Crystal record: Ti2TaAl5 (Pmmm)

This crystal was derived from Ti2NbAl5 (Pmmm; itself made from Ti3Al5 by substitution) by replacing Nb by Ta.

r2SCAN: meta-GGA DFT (our DFT code), gave the structure
HSE06: hybrid DFT (our DFT code), relaxed for itself
PBEsol: plane-wave DFT (our DFT code), relaxed for itself

Computing times, on virtual CPUs of a shared AMD EPYC server
Method | k-points | One run
r2SCAN (our DFT code) | 9×9×5 | 35 s on 1 CPU
PBEsol (our DFT code) | 9×9×5 | 33 s on 1 CPU
MS-PBEl (VASP) | 9×9×5 | not given
SCAN (VASP) | 9×9×5 | not given
HSE06 (our DFT code) | 7×7×4 | 48 s on 2 CPUs
HSE12s (our DFT code) | 7×7×4 | 54 s on 2 CPUs
PBEsol+DMFT (w2dynamics) | 10×8×4 | not given
One run is the wall time to compute the 8-atom cell from scratch, at fixed geometry with those k-points, plus any analysis of its bands, orbitals and charges, which differs between methods. DMFT's k-points and times are for primitive cells, which can have fewer atoms, and one run covers its bands and all the iterations of its loop.

The resistivity is only the part that phonons cause in a perfect, ordered crystal, by the Boltzmann equation with harmonic phonons and no thermal expansion. In tests, half of 74 compounds measured 1.1 to 2 times r2SCAN's value, or 1.2 to 2.1 times PBEsol's, in part from their defects. A quarter measured more, carbides often several times as much, and a few about a third less than was computed. Spin-orbit coupling is left out, and can matter with Ta: in tests with Ta, W, Re, Ir and Pt, leaving it out put the resistivity 4 to 36% low. The mean over directions is the inverse of the mean conductivity, and is near a polycrystal's value. HSE06 tends to make a metal's bands too wide and its moments too large, so a GGA is often nearer to measurement.

The crystal is orthorhombic (Pmmm). Its primitive cell in POSCAR format:
Ti2TaAl5
1.0
3.8673 0 0
0 4.0461 0
0 0 8.131
Al Ti Ta
5 2 1
Direct
0 0 0
0 0 0.5
0.5 0.5 0.5
0.5 0 0.2434
0.5 0 0.7566
0 0.5 0.2658
0 0.5 0.7342
0.5 0.5 0

At 0 K, r2SCAN finds no imaginary vibration in a supercell of 192 atoms.

Method | Formation energy (eV/atom) | Volume per atom (Å³) | Resistivity from phonons at 300 K (mean over directions), in μΩ cm | Bulk modulus (GPa)
r2SCAN | −0.420 | 15.90 | 13.0 | n/a
HSE06 | −0.434 | 15.90 | n/a | 129
PBEsol | −0.377 | 15.74 | 14.1 | 126

It has no band gap in r2SCAN. It has none in HSE06 or HSE12s either. Dynamical mean-field theory (PBEsol+DMFT in w2dynamics; U = 3.7 eV and J = 0.57 eV on Ti d) describes the paramagnet at 600 K. Such results depend on U and J. The paramagnet is a Fermi liquid. It has a mass enhancement of 1.1 and no large unscreened d moment.